Crystal record: Na8Ag6Ni2O9 (P-3)

The starting structure is that of Na14Cd2O9 (P-3), with Cd replaced by Ni, and the Na on one of its sites replaced by Ag.

Method
VASP relaxed the atoms and the lattice in PBE+U, with PBE PAW potentials (O, Na_pv, Ni_pv, Ag), a 520 eV cutoff, Gaussian smearing of 0.05 eV, U = 6.2 eV on Ni d and 4×4×3 k-points along the computed cell's own vectors. r2SCAN was run once at that geometry, with no U, from the same starting spins. The spins are collinear and spin–orbit coupling is left out, so no moment has an orbital part. An atom's moment is the part within a sphere round it, so the atoms' moments needn't add up to the cell's. In a test, such moments on V to Ni lay typically 0.2 to 0.4 μB from measured ordered moments. In a test, a search of spin orders like the one below ended with antiparallel spins for three in four known antiferromagnets, and with parallel ones for seven in eight ferromagnets.

Computing times, on virtual CPUs of a shared server
Method | k-points | Work | Runs | Total CPU time
PBE+U (VASP) | 4×4×3 | 1 cell of 25 atoms, relaxed | 5 | 4 h
r2SCAN (VASP) | 4×4×3 | 1 cell of 25 atoms, fixed geometry | 1 | 61 min
A total includes any relaxation, mostly from another method's geometry, and further runs for band edges, spin states, other properties or references, whose cells and meshes can differ.

A machine-learned potential finds that the relaxed structure, once disturbed, distorts and gains about 36 meV per atom or more. In a metal, r2SCAN tends to overstate moments. The PBE+U formation energy is against the pure elements, each relaxed by the same method but with no U on Ni. It includes the fitted corrections of Wang et al. (2021) that the Materials Project uses: −0.687 eV for each O and −2.541 eV for each Ni. In a test on known compounds, such values lay typically 0.05 eV per atom from measured enthalpies, and over 0.18 in one case of ten. It doesn't show whether the crystal is stable against other compounds.

Structure
The crystal is trigonal (P-3). Its 25-atom cell in JSON:
{"lattice_angstrom": [[6.7865, 0.0, 0.0], [-3.3932, 5.8773, 0.0], [0.0, 0.0, 9.1165]], "species": ["O", "O", "O", "O", "O", "O", "O", "O", "O", "Na", "Na", "Na", "Na", "Na", "Na", "Na", "Na", "Ni", "Ni", "Ag", "Ag", "Ag", "Ag", "Ag", "Ag"], "fractional": [[0.2981, 0.9308, 0.3418], [0.6327, 0.7019, 0.3418], [0.0692, 0.3673, 0.3418], [0.7019, 0.0692, 0.6582], [0.3673, 0.2981, 0.6582], [0.9308, 0.6327, 0.6582], [0.0, 0.0, 0.0], [0.6667, 0.3333, 0.9481], [0.3333, 0.6667, 0.0519], [0.6906, 0.0718, 0.3986], [0.0, 0.0, 0.2445], [0.0, 0.0, 0.7555], [0.0718, 0.3812, 0.6014], [0.3812, 0.3094, 0.3986], [0.9282, 0.6188, 0.3986], [0.3094, 0.9282, 0.6014], [0.6188, 0.6906, 0.6014], [0.6667, 0.3333, 0.7295], [0.3333, 0.6667, 0.2705], [0.3178, 0.4069, 0.8921], [0.9109, 0.3178, 0.1079], [0.5931, 0.9109, 0.8921], [0.0891, 0.6822, 0.8921], [0.6822, 0.5931, 0.1079], [0.4069, 0.0891, 0.1079]]}

Spin moments in μB, in the same order of atoms:
PBE+U: 0.04 0.04 0.04 0.04 0.04 0.04 0.00 0.03 0.03 0.00 0.00 0.00 0.00 0.00 0.00 0.00 0.00 1.78 1.78 0.00 0.00 0.00 0.00 0.00 0.00
r2SCAN: 0.07 0.07 0.07 0.07 0.07 0.07 0.00 0.07 0.07 0.00 0.00 0.00 0.00 0.00 0.00 0.00 0.00 1.64 1.64 0.00 0.00 0.00 0.00 0.00 0.00

Results
Property | Method and value
Net spin moment of the 25-atom cell | PBE+U gives 4.02 μB, r2SCAN gives 4.00 μB
Formation energy | PBE+U gives −0.945 eV/atom
Volume | PBE+U gives 14.54 Å³ per atom

In PBE+U the state given has parallel spins, and no gap or one of under 0.1 eV. Its spins started with sizes of 3 μB on Ni. The crystal was first relaxed from a start with parallel spins, and one other pattern of signs was then tried at that geometry. The first state is the one given. The other had antiparallel spins that cancel, and lay within 1 meV per atom of Ni of it, above or below. So small a difference leaves the true order open. The relaxation kept the symmetry of the atoms and their starting spins. Any distortions of under 0.02 Å were then averaged out.